Relaxed structures: GdCr2Si2

Films of GdCr2Si2 with (100) faces were cut to different thicknesses. Each has the bulk's composition, and bare surfaces. The in-plane lattice was held at the bulk's, and all atoms relaxed.

GdCr2Si2 (I4/mmm), spin-polarized, relaxed in r2SCAN (VASP) (doubtful):
{"group": "I4/mmm", "cell": {"a": 4.069, "c": 10.63}, "sites": [["Cr", "4d", 0, 0.5, 0.25], ["Gd", "2a", 0, 0, 0], ["Si", "4e", 0, 0, 0.3846]]}

The (100) surface of GdCr2Si2 (I4/mmm), 3.8 Å film, spin-polarized, relaxed in PBEsol (our DFT code):
10
Lattice="10.6774 0 0 0 3.8076 0 0 0 14.9038" pbc="T T F"
Si 1.2 1.904 6.276
Si 9.477 1.904 6.276
Cr 2.623 0 6.79
Cr 8.054 0 6.79
Gd 5.339 1.904 6.759
Gd 0 0 8.145
Cr 2.716 1.904 8.114
Cr 7.962 1.904 8.114
Si 4.138 0 8.628
Si 6.539 0 8.628

The (100) surface of GdCr2Si2 (I4/mmm), 3.8 Å film, spin-polarized, relaxed in r2SCAN (VASP) (doubtful):
10
Lattice="10.6292 0 0 0 4.0681 0 0 0 14.9038" pbc="T T F"
Cr 2.614 0 6.306
Cr 8.015 0 6.306
Si 1.206 2.034 6.603
Gd 5.315 2.034 6.576
Si 9.424 2.034 6.603
Gd 0 0 8.328
Si 4.109 0 8.3
Si 6.52 0 8.3
Cr 2.701 2.034 8.598
Cr 7.929 2.034 8.598

The (100) surface of GdCr2Si2 (I4/mmm), 5.7 Å film, spin-polarized, relaxed in PBEsol (our DFT code) (doubtful):
15
Lattice="10.6774 0 0 0 3.8076 0 0 0 16.8075" pbc="T T F"
Si 1.199 1.904 6.438
Si 9.478 1.904 6.438
Gd 5.339 1.904 6.531
Cr 2.632 0 6.63
Cr 8.045 0 6.63
Gd 0 0 8.404
Si 4.179 0 8.404
Si 6.499 0 8.404
Cr 2.691 1.904 8.404
Cr 7.986 1.904 8.404
Cr 2.632 0 10.178
Cr 8.045 0 10.178
Gd 5.339 1.904 10.277
Si 1.199 1.904 10.37
Si 9.478 1.904 10.37

The (100) surface of GdCr2Si2 (I4/mmm), 5.7 Å film, spin-polarized, relaxed in r2SCAN (VASP) (doubtful):
15
Lattice="10.6292 0 0 0 4.0681 0 0 0 16.8075" pbc="T T F"
Cr 2.614 0 6.33
Cr 8.015 0 6.33
Si 1.183 2.034 6.385
Si 9.446 2.034 6.385
Gd 5.315 2.034 6.58
Gd 0 0 8.404
Si 4.034 0 8.404
Si 6.595 0 8.404
Cr 2.56 2.034 8.404
Cr 8.069 2.034 8.404
Gd 5.315 2.034 10.227
Si 1.183 2.034 10.423
Si 9.446 2.034 10.423
Cr 2.614 0 10.478
Cr 8.015 0 10.478

The (100) surface of GdCr2Si2 (I4/mmm), 7.6 Å film, spin-polarized, relaxed in PBEsol (our DFT code) (doubtful):
20
Lattice="10.6774 0 0 0 3.8076 0 0 0 18.7113" pbc="T T F"
Si 1.208 1.904 6.268
Si 9.47 1.904 6.268
Gd 5.339 1.904 6.644
Cr 2.678 0 6.667
Cr 7.999 0 6.667
Gd 0 0 8.231
Cr 2.679 1.904 8.214
Cr 7.998 1.904 8.214
Si 4.121 0 8.587
Si 6.556 0 8.587
Si 1.217 1.904 10.124
Si 9.46 1.904 10.124
Cr 2.659 0 10.497
Cr 8.018 0 10.497
Gd 5.339 1.904 10.48
Cr 2.661 1.904 12.044
Cr 8.017 1.904 12.044
Gd 0 0 12.067
Si 4.131 0 12.444
Si 6.546 0 12.444

The (100) surface of GdCr2Si2 (I4/mmm), 7.6 Å film, spin-polarized, relaxed in r2SCAN (VASP) (doubtful):
20
Lattice="10.6292 0 0 0 4.0681 0 0 0 18.7113" pbc="T T F"
Cr 2.598 0 6.254
Cr 8.032 0 6.254
Si 1.192 2.034 6.353
Si 9.437 2.034 6.353
Gd 5.315 2.034 6.494
Gd 0 0 8.307
Si 4.06 0 8.299
Si 6.569 0 8.299
Cr 2.615 2.034 8.341
Cr 8.014 2.034 8.341
Cr 2.699 0 10.37
Cr 7.93 0 10.37
Si 1.254 2.034 10.412
Gd 5.315 2.034 10.405
Si 9.375 2.034 10.412
Gd 0 0 12.218
Si 4.123 0 12.358
Si 6.507 0 12.358
Cr 2.717 2.034 12.458
Cr 7.912 2.034 12.458
